Relaxed structures: Sr5Se4Te

In Sr5Se4Te, one Se atom in 16 was replaced by S, As or Sb. All runs used one cell of 40 atoms, in which the atoms and the lattice relaxed.

Sr5Se4Te (I4/m), relaxed in r2SCAN+D4:
{"group": "I4/m", "cell": {"a": 10.025, "c": 6.358}, "sites": [["Se", "8h", 0.1025, 0.6991, 0], ["Sr", "2a", 0, 0, 0], ["Sr", "8h", 0.1048, 0.6906, 0.5], ["Te", "2b", 0, 0, 0.5]]}

S substituting for Se in Sr5Se4Te (I4/m), 1 in 16, relaxed in HSE06:
40
Lattice="-0.0032 10.0304 6.3636 10.0302 -0.0032 -6.3636 -10.0302 0.0032 -6.3636" pbc="T T T"
Sr 1.057 3.1 -9.551
Sr -3.101 1.051 -9.497
Sr -0.053 0.015 -6.364
Sr 10.026 -0.002 -6.364
S -3.024 1.02 -6.364
Se 7.013 1.027 -6.364
Sr -6.019 1.903 -6.364
Sr 3.971 1.915 -6.364
Se 1.022 3.011 -6.364
Sr -1.935 3.903 -6.364
Sr 1.907 6.066 -6.364
Se -1.036 6.997 -6.364
Sr -3.101 1.051 -3.23
Se -6.035 1.999 -3.188
Se 3.995 1.996 -3.176
Sr 1.057 3.1 -3.176
Se -1.998 3.979 -3.188
Se 8.032 3.976 -3.176
Sr -5.016 5.023 -3.178
Sr 5.015 5.02 -3.185
Se -8.036 6.045 -3.182
Se 1.994 6.042 -3.182
Sr -1.056 6.921 -3.189
Se -3.989 8.043 -3.177
Se 6.041 8.04 -3.187
Sr 3.097 8.979 -3.176
Te -0.007 10.028 -3.179
Se 1.039 3.015 0
Sr -1.913 3.956 0
Te -5.01 5.038 0
Te 5.017 5.015 0
Sr 1.908 6.071 0
Se -1.035 7.016 0
Sr 6.066 8.125 0
Sr -3.95 8.173 0
Se -7.011 9.011 0
Se 3.004 9.009 0
Sr -1.056 6.921 3.189
Sr 3.097 8.979 3.176
Te -0.007 10.028 3.179

S substituting for Se in Sr5Se4Te (I4/m), 1 in 16, relaxed in PBEsol:
40
Lattice="-0.003 9.9082 6.2852 9.9076 -0.003 -6.2852 -9.9076 0.003 -6.2852" pbc="T T T"
Sr -3.064 1.036 -9.381
Sr 1.042 3.063 -9.433
Sr -0.054 0.015 -6.285
S -2.986 1.011 -6.285
Se 6.929 1.017 -6.285
Sr -5.943 1.88 -6.285
Sr 3.925 1.893 -6.285
Se 1.013 2.973 -6.285
Sr -1.91 3.858 -6.285
Sr 1.884 5.989 -6.285
Se -1.028 6.911 -6.285
Sr -3.064 1.036 -3.19
Se -5.964 1.978 -3.148
Se 3.943 1.975 -3.138
Sr 1.042 3.063 -3.138
Se -1.976 3.928 -3.148
Se 7.932 3.925 -3.138
Sr -4.954 4.961 -3.14
Sr 4.954 4.958 -3.146
Se -7.935 5.974 -3.143
Se 1.972 5.971 -3.143
Sr -1.041 6.836 -3.149
Se -3.938 7.942 -3.138
Se 5.97 7.939 -3.147
Sr 3.06 8.872 -3.137
Te -0.007 9.906 -3.14
Se 1.032 2.975 0
Sr -1.888 3.91 0
Te -4.947 4.978 0
Te 4.955 4.955 0
Sr 1.884 5.995 0
Se -1.025 6.932 0
Sr 5.988 8.027 0
Sr -3.904 8.074 0
Se -6.928 8.898 0
Se 2.963 8.898 0
Sr 9.901 9.904 0
Sr -1.041 6.836 3.149
Sr 3.06 8.872 3.137
Te -0.007 9.906 3.14

S substituting for Se in Sr5Se4Te (I4/m), 1 in 16, relaxed in r2SCAN:
40
Lattice="-0.0029 10.0387 6.3682 10.0386 -0.0029 -6.3682 -10.0386 0.0029 -6.3682" pbc="T T T"
Sr 1.057 3.103 -9.557
Sr -3.104 1.052 -9.506
Sr -0.052 0.015 -6.368
Sr 10.035 -0.003 -6.368
S -3.026 1.022 -6.368
Se 7.019 1.028 -6.368
Sr -6.025 1.905 -6.368
Sr 3.975 1.917 -6.368
Se 1.023 3.014 -6.368
Sr -1.935 3.909 -6.368
Te -5.017 5.022 -6.368
Sr 1.909 6.07 -6.368
Se -1.037 7.003 -6.368
Sr -3.104 1.052 -3.231
Se -6.041 2.001 -3.19
Se 3.998 1.998 -3.179
Sr 1.057 3.103 -3.179
Se -2 3.983 -3.19
Se 8.038 3.98 -3.178
Sr -5.02 5.026 -3.181
Sr 5.019 5.024 -3.187
Se -8.042 6.05 -3.184
Se 1.996 6.047 -3.184
Sr -1.057 6.927 -3.191
Se -3.992 8.049 -3.179
Se 6.046 8.046 -3.189
Sr 3.1 8.987 -3.179
Te -0.007 10.037 -3.182
Se 1.041 3.017 0
Sr -1.914 3.96 0
Te -5.014 5.041 0
Sr 1.91 6.075 0
Se -1.036 7.022 0
Sr 6.07 8.131 0
Sr -3.954 8.178 0
Se -7.016 9.018 0
Se 3.007 9.017 0
Sr -1.057 6.927 3.191
Sr 3.1 8.987 3.179
Te -0.007 10.037 3.182

S substituting for Se in Sr5Se4Te (I4/m), 1 in 16, relaxed in r2SCAN+D4:
40
Lattice="-0.0028 10.0073 6.348 10.0071 -0.0028 -6.348 -10.0071 0.0028 -6.348" pbc="T T T"
Sr -3.094 1.048 -9.476
Sr 1.053 3.093 -9.527
Sr -0.052 0.015 -6.348
Sr 10.003 -0.003 -6.348
S -3.017 1.019 -6.348
Se 6.997 1.025 -6.348
Sr -6.005 1.899 -6.348
Sr 3.963 1.911 -6.348
Se 1.021 3.004 -6.348
Sr -1.929 3.897 -6.348
Sr 1.903 6.051 -6.348
Se -1.034 6.981 -6.348
Sr -3.094 1.048 -3.22
Se -6.022 1.995 -3.179
Se 3.985 1.992 -3.169
Sr 1.053 3.093 -3.169
Se -1.994 3.97 -3.18
Se 8.013 3.967 -3.168
Sr -5.004 5.011 -3.171
Sr 5.003 5.008 -3.177
Se -8.017 6.032 -3.174
Se 1.991 6.029 -3.174
Sr -1.053 6.905 -3.18
Se -3.979 8.024 -3.169
Se 6.028 8.021 -3.179
Sr 3.09 8.96 -3.169
Te -0.007 10.005 -3.171
Se 1.038 3.007 0
Sr -1.908 3.948 0
Te -4.998 5.026 0
Te 5.005 5.004 0
Sr 1.904 6.056 0
Se -1.033 7 0
Sr 6.05 8.106 0
Sr -3.942 8.152 0
Se -6.995 8.989 0
Se 2.997 8.988 0
Sr -1.053 6.905 3.18
Sr 3.09 8.96 3.169
Te -0.007 10.005 3.171

As substituting for Se in Sr5Se4Te (I4/m), 1 in 16, spin-polarized, relaxed in HSE06:
40
Lattice="0.0431 10.0267 6.383 10.0885 0.0431 -6.383 -10.0885 -0.0431 -6.383" pbc="T T T"
Te 0.002 0.005 -9.573
Sr -3.121 1.043 -9.592
Sr 1.071 3.111 -9.576
Sr 0.065 0.039 -6.383
As -3.043 1.046 -6.383
Se 7.055 1.051 -6.383
Sr -6.162 1.844 -6.383
Sr 4.008 1.924 -6.383
Se 1.086 3.036 -6.383
Sr -1.838 3.982 -6.383
Te -4.996 4.919 -6.383
Te 5.064 5.031 -6.383
Sr 1.952 6.072 -6.383
Se -0.997 7.012 -6.383
Te 0.002 0.005 -3.193
Sr -3.121 1.043 -3.174
Se -6.082 1.965 -3.186
Se 4.007 2.008 -3.197
Sr 1.071 3.111 -3.19
Se -1.982 3.994 -3.18
Se 8.107 4.037 -3.203
Sr -5.019 4.979 -3.193
Sr 5.07 5.022 -3.19
Se -8.052 6.005 -3.2
Se 2.036 6.048 -3.183
Sr -1.032 6.934 -3.18
Se -3.985 7.999 -3.201
Se 6.103 8.042 -3.182
Sr 3.159 8.984 -3.191
Se 1.031 3.027 0
Sr -1.909 3.969 0
Sr 1.952 6.069 0
Se -1.011 7.053 0
Sr -4.004 8.089 0
Sr 6.141 8.118 0
Se -7.052 8.948 0
Se 3.09 9.001 0
Sr 10.113 10.068 0
Sr -1.032 6.934 3.18
Sr 3.159 8.984 3.191

As substituting for Se in Sr5Se4Te (I4/m), 1 in 16, spin-polarized, relaxed in PBEsol:
40
Lattice="0.0274 9.9139 6.2995 9.9506 0.0274 -6.2995 -9.9506 -0.0274 -6.2995" pbc="T T T"
Sr -3.081 1.032 -9.458
Te -0.002 0.003 -9.45
Sr 1.048 3.074 -9.448
Sr 0.025 0.022 -6.299
Sr 9.946 0.027 -6.299
As -2.988 1.029 -6.299
Se 6.96 1.036 -6.299
Sr -6.038 1.847 -6.299
Sr 3.942 1.898 -6.299
Se 1.058 2.996 -6.299
Sr -1.849 3.928 -6.299
Te -4.95 4.911 -6.299
Sr 1.914 5.999 -6.299
Se -0.999 6.937 -6.299
Se 3.95 1.985 -3.157
Sr 1.048 3.074 -3.151
Se 7.983 3.969 -3.159
Sr -4.96 4.934 -3.15
Se -7.95 5.953 -3.154
Se -3.937 7.918 -3.159
Sr 3.104 8.882 -3.152
Te -0.003 0.003 -3.149
Sr -3.081 1.032 -3.141
Se -6.001 1.958 -3.142
Se -1.968 3.942 -3.14
Sr 4.991 4.962 -3.149
Se 2.001 5.981 -3.146
Sr -1.025 6.85 -3.144
Se 6.014 7.945 -3.14
Se 1.025 2.985 0
Sr -1.885 3.922 0
Te -4.96 4.943 0
Sr 1.913 5.996 0
Se -1.002 6.946 0
Sr -3.934 8.012 0
Sr 6.042 8.03 0
Se -6.962 8.862 0
Se 3.023 8.895 0
Sr -1.025 6.85 3.144
Sr 3.104 8.882 3.152

As substituting for Se in Sr5Se4Te (I4/m), 1 in 16, spin-polarized, relaxed in r2SCAN:
40
Lattice="0.0427 10.0332 6.3875 10.0942 0.0427 -6.3875 -10.0942 -0.0427 -6.3875" pbc="T T T"
Te 0.002 0.005 -9.581
Sr -3.123 1.043 -9.598
Sr 1.071 3.112 -9.583
Sr 0.056 0.039 -6.388
As -3.045 1.045 -6.388
Se 7.06 1.052 -6.388
Sr -6.158 1.845 -6.388
Sr 4.01 1.926 -6.388
Se 1.086 3.038 -6.387
Sr -1.843 3.98 -6.388
Te -5 4.925 -6.388
Te 5.067 5.036 -6.387
Sr 1.953 6.076 -6.388
Se -0.998 7.016 -6.387
Te 0.002 0.005 -3.194
Sr -3.123 1.043 -3.177
Se -6.085 1.967 -3.187
Se 4.009 2.01 -3.2
Sr 1.071 3.112 -3.192
Se -1.984 3.996 -3.182
Se 8.111 4.038 -3.205
Sr -5.022 4.983 -3.195
Sr 5.073 5.026 -3.193
Se -8.057 6.009 -3.202
Se 2.038 6.052 -3.186
Sr -1.032 6.937 -3.184
Se -3.987 8.004 -3.203
Se 6.107 8.047 -3.184
Sr 3.161 8.991 -3.193
Se 1.033 3.028 0
Sr -1.91 3.97 0
Sr 1.952 6.073 0
Se -1.012 7.056 0
Sr -4.003 8.099 0
Sr 6.144 8.126 0
Se -7.056 8.955 0
Se 3.09 9.006 0
Sr 10.12 10.074 0
Sr -1.032 6.937 3.184
Sr 3.161 8.991 3.193

As substituting for Se in Sr5Se4Te (I4/m), 1 in 16, spin-polarized, relaxed in r2SCAN+D4:
40
Lattice="0.0432 10.0021 6.3681 10.0633 0.0432 -6.3681 -10.0633 -0.0432 -6.3681" pbc="T T T"
Te 0.002 0.005 -9.552
Sr -3.114 1.039 -9.569
Sr 1.067 3.103 -9.553
Sr 0.055 0.037 -6.368
Sr 10.046 0.042 -6.368
As -3.035 1.042 -6.368
Se 7.038 1.05 -6.368
Sr -6.138 1.839 -6.368
Sr 3.998 1.92 -6.368
Se 1.083 3.028 -6.368
Sr -1.837 3.967 -6.368
Te -4.984 4.91 -6.368
Te 5.052 5.021 -6.368
Sr 1.947 6.057 -6.368
Se -0.995 6.995 -6.368
Te 0.002 0.005 -3.185
Sr -3.114 1.039 -3.167
Se -6.067 1.962 -3.178
Se 3.996 2.005 -3.19
Sr 1.067 3.103 -3.183
Se -1.978 3.982 -3.173
Se 8.086 4.026 -3.195
Sr -5.006 4.967 -3.185
Sr 5.057 5.011 -3.183
Se -8.031 5.991 -3.192
Se 2.032 6.034 -3.176
Sr -1.027 6.915 -3.175
Se -3.974 7.979 -3.194
Se 6.09 8.022 -3.174
Sr 3.152 8.964 -3.184
Se 1.031 3.019 0
Sr -1.904 3.958 0
Sr 1.947 6.053 0
Se -1.009 7.033 0
Sr -3.99 8.074 0
Sr 6.125 8.101 0
Se -7.033 8.926 0
Se 3.08 8.978 0
Sr -1.027 6.915 3.175
Sr 3.152 8.964 3.184

Sb substituting for Se in Sr5Se4Te (I4/m), 1 in 16, spin-polarized, relaxed in HSE06:
40
Lattice="0.0542 10.0536 6.4034 10.1217 0.0541 -6.4034 -10.1217 -0.0541 -6.4034" pbc="T T T"
Sr -3.135 1.044 -9.7
Te 0.009 0.01 -9.607
Sr 1.068 3.125 -9.598
Sr 0.143 0.022 -6.403
Sr 10.108 0.054 -6.403
Sb -3.045 1.063 -6.403
Se 7.077 1.057 -6.403
Sr -6.26 1.849 -6.403
Sr 4.009 1.926 -6.403
Se 1.101 3.059 -6.403
Sr -1.801 4.082 -6.403
Te -5.005 4.908 -6.403
Te 5.075 5.016 -6.403
Sr 1.971 6.094 -6.403
Se -0.978 7.062 -6.403
Te 0.009 0.01 -3.2
Se -6.114 1.96 -3.185
Se 4.008 2.015 -3.218
Sr 1.068 3.125 -3.209
Se -1.981 4.02 -3.179
Se 8.14 4.074 -3.225
Sr -5.03 4.975 -3.208
Sr 5.091 5.029 -3.195
Se -8.071 6.012 -3.211
Se 2.051 6.066 -3.192
Sr -1.025 6.964 -3.177
Se -3.992 8 -3.221
Se 6.129 8.054 -3.182
Sr 3.186 9.008 -3.209
Sr -3.135 1.044 -3.106
Se 1.012 3.045 0
Sr -1.912 3.994 0
Sr 1.97 6.081 0
Se -0.998 7.072 0
Sr -4.034 8.031 0
Sr 6.17 8.128 0
Se -7.073 8.954 0
Se 3.133 9.013 0
Sr -1.025 6.964 3.177
Sr 3.186 9.008 3.209

Sb substituting for Se in Sr5Se4Te (I4/m), 1 in 16, spin-polarized, relaxed in PBEsol:
40
Lattice="0.0392 9.9417 6.3178 9.9869 0.0392 -6.3178 -9.9869 -0.0392 -6.3178" pbc="T T T"
Sr -3.097 1.032 -9.568
Te -0.001 0.01 -9.478
Sr 1.047 3.089 -9.467
Sr 0.121 0 -6.318
Sb -2.985 1.044 -6.318
Se 6.984 1.043 -6.318
Sr -6.145 1.856 -6.318
Sr 3.944 1.898 -6.318
Se 1.076 3.018 -6.318
Sr -1.808 4.038 -6.318
Te -4.962 4.904 -6.318
Te 5.001 4.95 -6.318
Sr 1.934 6.021 -6.318
Se -0.979 6.991 -6.318
Te -0.001 0.01 -3.157
Se 3.956 1.991 -3.173
Sr 1.047 3.089 -3.169
Se 8.016 4.003 -3.175
Sr -4.974 4.932 -3.164
Sr 5.013 4.971 -3.153
Se -7.972 5.96 -3.164
Se 2.015 5.999 -3.154
Se -3.944 7.924 -3.175
Sr 3.13 8.906 -3.169
Sr -3.097 1.032 -3.068
Se -6.031 1.951 -3.145
Se -1.971 3.964 -3.143
Sr -1.018 6.881 -3.14
Se 6.043 7.963 -3.143
Sr 0.002 0.004 0
Se 1.002 3.006 0
Sr -1.891 3.947 0
Sr 1.932 6.007 0
Se -0.988 6.965 0
Sr -3.969 7.947 0
Sr 6.077 8.041 0
Se -6.987 8.869 0
Se 3.074 8.906 0
Sr -1.018 6.881 3.14
Sr 3.13 8.906 3.169

Sb substituting for Se in Sr5Se4Te (I4/m), 1 in 16, spin-polarized, relaxed in r2SCAN:
40
Lattice="0.0529 10.0611 6.4084 10.1274 0.0529 -6.4084 -10.1274 -0.0529 -6.4084" pbc="T T T"
Sr -3.137 1.044 -9.707
Te 0.01 0.009 -9.615
Sr 1.068 3.127 -9.605
Sr 0.137 0.021 -6.408
Sr 10.115 0.054 -6.408
Sb -3.046 1.062 -6.408
Se 7.082 1.058 -6.408
Sr -6.258 1.853 -6.408
Sr 4.011 1.927 -6.408
Se 1.101 3.06 -6.408
Sr -1.806 4.083 -6.408
Te -5.011 4.918 -6.408
Te 5.078 5.02 -6.408
Sr 1.971 6.097 -6.408
Se -0.981 7.067 -6.408
Te 0.01 0.009 -3.202
Se -6.117 1.963 -3.188
Se 4.011 2.016 -3.221
Sr 1.068 3.127 -3.212
Se -1.984 4.022 -3.181
Se 8.144 4.075 -3.227
Sr -5.034 4.98 -3.21
Sr 5.093 5.033 -3.199
Se -8.076 6.017 -3.213
Se 2.051 6.07 -3.195
Sr -1.026 6.968 -3.182
Se -3.995 8.007 -3.224
Se 6.133 8.06 -3.184
Sr 3.186 9.015 -3.211
Sr -3.137 1.044 -3.11
Se 1.013 3.047 0
Sr -1.914 3.996 0
Sr 1.969 6.085 0
Se -1 7.075 0
Sr -4.035 8.04 0
Sr 6.172 8.137 0
Se -7.078 8.962 0
Se 3.133 9.02 0
Sr -1.026 6.968 3.182
Sr 3.186 9.015 3.211

Sb substituting for Se in Sr5Se4Te (I4/m), 1 in 16, spin-polarized, relaxed in r2SCAN+D4:
40
Lattice="0.0531 10.0298 6.3884 10.097 0.0531 -6.3884 -10.097 -0.0531 -6.3884" pbc="T T T"
Sr -3.127 1.04 -9.677
Te 0.01 0.009 -9.585
Sr 1.064 3.117 -9.575
Sr 0.135 0.02 -6.388
Sr 10.085 0.055 -6.388
Sb -3.037 1.059 -6.388
Se 7.061 1.056 -6.388
Sr -6.238 1.846 -6.388
Sr 4 1.921 -6.388
Se 1.098 3.05 -6.388
Sr -1.801 4.07 -6.388
Te -4.995 4.902 -6.388
Te 5.062 5.004 -6.388
Sr 1.965 6.078 -6.388
Se -0.977 7.047 -6.388
Te 0.01 0.009 -3.192
Se -6.099 1.958 -3.178
Se 3.998 2.011 -3.211
Sr 1.064 3.117 -3.201
Se -1.978 4.009 -3.172
Se 8.119 4.062 -3.216
Sr -5.019 4.965 -3.2
Sr 5.078 5.018 -3.189
Se -8.052 5.999 -3.203
Se 2.045 6.052 -3.185
Sr -1.021 6.947 -3.173
Se -3.981 7.982 -3.214
Se 6.115 8.035 -3.175
Sr 3.177 8.988 -3.202
Sr -3.127 1.04 -3.099
Se 1.01 3.038 0
Sr -1.909 3.984 0
Sr 1.963 6.065 0
Se -0.997 7.053 0
Sr -4.022 8.015 0
Sr 6.154 8.111 0
Se -7.056 8.934 0
Se 3.124 8.991 0
Sr -1.021 6.947 3.173
Sr 3.177 8.988 3.202
